Tetragonal DyMnAl3 from first principles

The starting structure is that of HoOsGa3 (Pm-3m), with Ho replaced by Dy, Os replaced by Mn, and Ga replaced by Al.

Method
VASP relaxed the atoms and the lattice in PBE, with PBE PAW potentials (Al, Mn_pv, Dy_3), a 520 eV cutoff, Gaussian smearing of 0.1 eV and 4×4×4 k-points along the computed cell's own vectors. The spins are collinear and spin–orbit coupling is left out, so no moment has an orbital part. An atom's moment is the part within a sphere round it, so the atoms' moments needn't add up to the cell's. In a test, such moments on V to Ni lay typically 0.2 to 0.4 μB from measured ordered moments. In a test, a search of spin orders like the one below ended with antiparallel spins for three in four known antiferromagnets, and with parallel ones for seven in eight ferromagnets.

Computing times, on virtual CPUs of a shared Intel Xeon server
Method | k-points | Work | Runs | Total CPU time
PBE (VASP) | 4×4×4 | 1 cell of 15 atoms, relaxed | 5 | 33 min
A total includes any relaxation, mostly from another method's geometry, and further runs for band edges, spin states, other properties or references, whose cells and meshes can differ.

The relaxed crystal lies within 0.1 Å of the higher symmetry Pm-3m. In a test of crystals so near a higher symmetry, about one in twenty had stopped over 1 meV per atom short of its minimum. The 4f electrons of Dy are frozen in the core, as in Dy³⁺, so no computed moment includes theirs. By Hund's rules the free ion has 10 μB, from spin and orbit together, and a crystal's field can lower that. The PBE formation energy is against the pure elements, each relaxed by the same method, and has no fitted corrections. In a test on known compounds, such values lay typically 0.05 eV per atom from measured enthalpies, and over 0.18 in one case of ten. It doesn't show whether the crystal is stable against other compounds.

Structure
The crystal is tetragonal (P4/mmm). Its 15-atom cell in fractional coordinates:
a, b, c = 6.428, 6.428, 6.477 Å; α, β, γ = 90°, 90°, 90°
Al 0.2916 0.2916 0.2924
Al 0.7084 0.7084 0.7076
Al 0.7084 0.7084 0.2924
Al 0.7084 0.2916 0.7076
Al 0.2916 0.2916 0.7076
Al 0.2916 0.7084 0.2924
Al 0.2916 0.7084 0.7076
Al 0.7084 0.2916 0.2924
Al 0 0 0
Mn 0 0.5 0.5
Mn 0.5 0 0.5
Mn 0.5 0.5 0
Dy 0.5 0 0
Dy 0 0.5 0
Dy 0 0 0.5

Spin moments in μB, without the 4f electrons of Dy, in the same order of atoms:
PBE: −0.01 −0.01 −0.01 −0.01 −0.01 −0.01 −0.01 −0.01 0.01 2.39 2.39 −2.64 −0.05 −0.05 −0.06

Results
Property | Method and value
Net spin moment of the 15-atom cell, without the 4f electrons of Dy | PBE gives 1.82 μB
Formation energy | PBE gives −0.333 eV/atom
Volume | PBE gives 17.84 Å³ per atom

In PBE the state given has antiparallel spins that don't cancel, and no gap or one of under 0.1 eV. Its spins started with sizes of 4 μB on Mn. The crystal was first relaxed from a start with parallel spins, and one other pattern of signs was then tried at that geometry. That lay 94 meV per atom of Mn below the first state, so it was relaxed in its turn and is the one given. The first had parallel spins, with a net moment of 5.01 μB for this cell. An order that wasn't tried may lie lower. The relaxation kept the symmetry of the atoms and their starting spins. Any distortions of under 0.02 Å were then averaged out. The crystal started in the space group Pm-3m and ended in P4/mmm. That change may belong to this one state at 0 K, and need not be seen in a sample.